Relaxed structures: CdZn4S2Se3

Films of CdZn4S2Se3 with (11-20) faces were cut to different thicknesses. Each has the bulk's composition, and bare surfaces. Indices refer to the conventional cell of the ordered crystal (R3m). The in-plane lattice was held at the bulk's, and all atoms relaxed.

The (11-20) surface of CdZn4S2Se3 (R3m), 4.0 Å film, relaxed in HSE06:
20
Lattice="16.6003 -0.0024 0 -0.9702 6.8865 0 0 0 14.9834" pbc="T T F"
Se 10.835 0.081 6.298
Se 4.061 1.678 6.315
Se 13.731 2.839 6.273
S 0.308 5.81 6.258
S 6.975 4.316 6.531
Cd 16.042 3.659 7.121
Zn 2.332 6.42 7.106
Zn 12.974 0.733 7.182
Zn 6.215 2.268 7.19
Zn 9.069 4.894 7.22
Zn 9.555 1.45 7.764
Zn 12.489 4.176 7.802
Zn 5.73 5.712 7.794
Cd 16.527 0.216 7.862
Zn 2.818 2.977 7.877
S 7.46 0.873 8.453
S 0.793 2.367 8.725
Se 10.35 3.524 8.685
Se 3.576 5.121 8.668
Se 13.246 6.282 8.71

The (11-20) surface of CdZn4S2Se3 (R3m), 4.0 Å film, relaxed in PBEsol:
20
Lattice="16.4152 0 0 -0.9584 6.8029 0 0 0 14.9834" pbc="T T F"
S 0.317 5.733 6.239
Se 10.711 0.087 6.293
Se 4.018 1.656 6.308
Se 13.577 2.806 6.268
S 6.895 4.266 6.518
Cd 15.866 3.615 7.148
Zn 2.307 6.34 7.121
Zn 12.826 0.728 7.196
Zn 6.146 2.243 7.202
Zn 8.963 4.84 7.229
Cd 16.346 0.213 7.835
Zn 9.443 1.439 7.754
Zn 12.347 4.129 7.788
Zn 5.666 5.645 7.781
Zn 2.787 2.938 7.863
S 7.375 0.865 8.465
S 0.796 2.331 8.744
Se 10.232 3.488 8.69
Se 3.539 5.057 8.676
Se 13.098 6.208 8.715

The (11-20) surface of CdZn4S2Se3 (R3m), 4.0 Å film, relaxed in r2SCAN:
20
Lattice="16.5278 0.0011 0 -0.9645 6.8462 0 0 0 14.9834" pbc="T T F"
S 0.324 5.777 6.236
Se 10.786 0.078 6.305
Se 4.044 1.678 6.321
Se 13.671 2.811 6.28
S 6.944 4.294 6.536
Cd 15.976 3.646 7.141
Zn 2.323 6.391 7.108
Zn 12.912 0.721 7.191
Zn 6.185 2.262 7.199
Zn 9.024 4.867 7.228
Cd 16.458 0.223 7.842
Zn 9.507 1.444 7.755
Zn 12.43 4.145 7.792
Zn 5.702 5.685 7.785
Zn 2.805 2.968 7.875
S 7.426 0.87 8.448
S 0.807 2.354 8.747
Se 10.303 3.501 8.679
Se 3.562 5.101 8.662
Se 13.189 6.234 8.703

The (11-20) surface of CdZn4S2Se3 (R3m), 6.0 Å film, relaxed in HSE06:
30
Lattice="16.6003 -0.0024 0 -0.9702 6.8865 0 0 0 16.9667" pbc="T T F"
Se 10.644 0.282 6.336
Se 4.005 1.753 6.336
Se 13.577 3.024 6.313
S 0.213 5.902 6.272
S 6.86 4.408 6.51
Cd 16.056 3.599 6.729
Zn 2.349 6.403 6.833
Zn 12.919 0.79 6.87
Zn 6.262 2.251 6.947
Zn 9.03 4.938 6.891
S 7.403 0.912 8.483
Zn 9.769 1.181 8.483
S 0.769 2.369 8.483
Zn 3.119 2.633 8.483
Se 10.299 3.617 8.483
Zn 12.779 3.912 8.483
Se 3.561 5.095 8.483
Zn 6.025 5.412 8.483
Se 13.222 6.374 8.483
Cd -0.72 6.775 8.483
Zn 6.262 2.251 10.019
Zn 12.919 0.79 10.096
Zn 9.03 4.938 10.076
Zn 2.349 6.403 10.134
Cd 16.056 3.599 10.238
S 6.86 4.408 10.457
Se 10.644 0.282 10.631
Se 4.005 1.753 10.63
Se 13.577 3.024 10.654
S 0.213 5.902 10.695

The (11-20) surface of CdZn4S2Se3 (R3m), 6.0 Å film, relaxed in PBEsol:
30
Lattice="16.4152 0 0 -0.9584 6.8029 0 0 0 16.9667" pbc="T T F"
Se 10.521 0.285 6.345
Se 3.96 1.739 6.343
Se 13.412 2.991 6.32
S 0.212 5.844 6.265
S 6.774 4.363 6.515
Cd 15.865 3.572 6.783
Zn 12.769 0.785 6.924
Zn 8.917 4.89 6.944
Zn 2.315 6.334 6.881
Zn 6.186 2.233 7
S 7.333 0.888 8.483
Zn 9.671 1.15 8.483
S 0.783 2.331 8.483
Zn 3.106 2.585 8.483
Se 10.193 3.56 8.483
Zn 12.646 3.843 8.483
Se 3.535 5.022 8.483
Zn 5.973 5.342 8.483
Se 13.092 6.278 8.483
Cd -0.687 6.672 8.483
Zn 12.769 0.785 10.043
Zn 6.186 2.233 9.967
Zn 8.917 4.89 10.023
Zn 2.315 6.334 10.086
Cd 15.865 3.572 10.184
S 6.774 4.363 10.451
Se 10.521 0.285 10.622
Se 3.96 1.739 10.624
Se 13.412 2.991 10.647
S 0.212 5.844 10.701

The (11-20) surface of CdZn4S2Se3 (R3m), 6.0 Å film, relaxed in r2SCAN:
30
Lattice="16.5278 0.0011 0 -0.9645 6.8462 0 0 0 16.9667" pbc="T T F"
Se 10.595 0.279 6.345
Se 3.996 1.747 6.343
Se 13.506 3.004 6.32
S 0.225 5.876 6.259
S 6.828 4.387 6.517
Cd 15.982 3.584 6.746
Zn 12.851 0.788 6.9
Zn 8.98 4.916 6.922
Zn 2.337 6.376 6.857
Zn 6.232 2.247 6.977
S 7.376 0.904 8.483
Zn 9.728 1.169 8.483
S 0.788 2.352 8.483
Zn 3.121 2.616 8.483
Se 10.254 3.591 8.483
Zn 12.722 3.881 8.483
Se 3.552 5.067 8.483
Zn 6.003 5.383 8.483
Se 13.167 6.33 8.483
Cd -0.701 6.72 8.483
Zn 6.232 2.247 9.99
Zn 8.98 4.916 10.045
Zn 12.851 0.788 10.066
Zn 2.337 6.376 10.11
Cd 15.982 3.584 10.22
S 6.828 4.387 10.45
Se 10.595 0.279 10.622
Se 3.996 1.747 10.623
Se 13.506 3.004 10.646
S 0.225 5.876 10.708

The (11-20) surface of CdZn4S2Se3 (R3m), 7.9 Å film, relaxed in HSE06:
40
Lattice="16.6003 -0.0024 0 -0.9702 6.8865 0 0 0 18.9501" pbc="T T F"
S 0.25 5.887 6.177
Se 10.643 0.273 6.282
Se 4.016 1.752 6.293
Se 13.557 3.024 6.251
S 6.856 4.408 6.536
Cd 16.002 3.649 6.798
Zn 12.876 0.829 6.949
Zn 2.339 6.428 6.891
Zn 9.004 4.977 6.994
Zn 6.218 2.279 7.071
Zn 9.716 1.239 8.326
Zn 3.041 2.704 8.319
Zn 12.708 3.984 8.324
Cd -0.782 6.84 8.255
Zn 5.985 5.467 8.403
S 7.379 0.942 8.548
S 0.717 2.409 8.512
Se 3.534 5.131 8.535
Se 13.194 6.414 8.519
Se 10.259 3.648 8.553
Se 10.745 0.205 10.397
Se 4.019 1.688 10.415
Se 13.68 2.971 10.431
S 6.894 4.385 10.403
S 0.232 5.852 10.438
Zn 6.47 2.024 10.547
Zn 13.193 0.541 10.626
Zn 9.231 4.683 10.624
Zn 2.556 6.147 10.631
Cd -0.297 3.397 10.695
Zn 5.733 5.722 11.879
Zn 9.49 1.534 11.956
Zn 12.391 4.273 12.001
Zn 2.824 2.985 12.059
Cd 16.487 0.206 12.152
S 7.342 0.965 12.414
Se 10.157 3.716 12.668
Se 3.531 5.195 12.657
Se 13.072 6.468 12.699
S 0.735 2.444 12.773

The (11-20) surface of CdZn4S2Se3 (R3m), 7.9 Å film, relaxed in PBEsol:
40
Lattice="16.4152 0 0 -0.9584 6.8029 0 0 0 18.9501" pbc="T T F"
S 0.255 5.82 6.177
Se 10.518 0.276 6.3
Se 3.97 1.736 6.31
Se 13.393 2.995 6.269
S 6.771 4.362 6.558
Cd 15.808 3.625 6.87
Zn 2.304 6.36 6.945
Zn 12.721 0.832 7.008
Zn 6.138 2.261 7.129
Zn 8.891 4.931 7.054
Zn 9.613 1.215 8.339
Zn 3.021 2.662 8.332
Zn 12.572 3.927 8.339
Cd -0.759 6.743 8.255
Zn 5.93 5.397 8.427
S 0.724 2.374 8.534
Se 13.055 6.33 8.536
S 7.303 0.925 8.562
Se 10.15 3.597 8.571
Se 3.503 5.063 8.551
Se 10.629 0.196 10.379
Se 3.983 1.661 10.399
Se 13.534 2.929 10.414
S 6.824 4.326 10.388
S 0.245 5.775 10.417
Zn 6.409 1.996 10.523
Zn 13.051 0.525 10.611
Zn 9.134 4.616 10.611
Zn 2.541 6.063 10.618
Cd -0.28 3.342 10.695
Zn 5.659 5.663 11.821
Zn 9.37 1.53 11.896
Zn 12.241 4.233 11.942
Zn 2.783 2.958 12.006
Cd 16.287 0.224 12.08
S 7.25 0.96 12.392
Se 10.039 3.677 12.65
Se 3.491 5.138 12.641
Se 12.913 6.397 12.681
S 0.734 2.419 12.773

The (11-20) surface of CdZn4S2Se3 (R3m), 7.9 Å film, relaxed in r2SCAN:
40
Lattice="16.5278 0.0011 0 -0.9645 6.8462 0 0 0 18.9501" pbc="T T F"
S 0.267 5.856 6.16
Se 10.591 0.272 6.298
Se 4.003 1.747 6.309
Se 13.484 3.007 6.266
S 6.825 4.386 6.552
Cd 15.925 3.639 6.826
Zn 2.327 6.4 6.914
Zn 12.805 0.83 6.98
Zn 8.955 4.956 7.027
Zn 6.186 2.275 7.102
Cd -0.769 6.79 8.245
Zn 9.674 1.228 8.336
Zn 3.04 2.687 8.331
Zn 12.65 3.956 8.335
Zn 5.964 5.437 8.415
S 0.731 2.394 8.523
Se 3.526 5.103 8.536
Se 13.136 6.373 8.522
S 7.349 0.936 8.553
Se 10.214 3.624 8.558
Se 10.696 0.201 10.392
Se 4.008 1.68 10.414
Se 13.618 2.95 10.428
S 6.867 4.359 10.397
S 0.249 5.817 10.427
Zn 6.447 2.013 10.535
Zn 13.133 0.533 10.615
Zn 9.191 4.651 10.614
Zn 2.558 6.111 10.619
Cd -0.287 3.367 10.705
Zn 5.704 5.698 11.848
Zn 9.438 1.533 11.923
Zn 2.809 2.976 12.037
Zn 12.323 4.253 11.97
Cd 16.407 0.216 12.124
S 7.308 0.963 12.398
Se 3.521 5.17 12.641
Se 10.108 3.695 12.652
Se 13.002 6.43 12.684
S 0.749 2.433 12.79
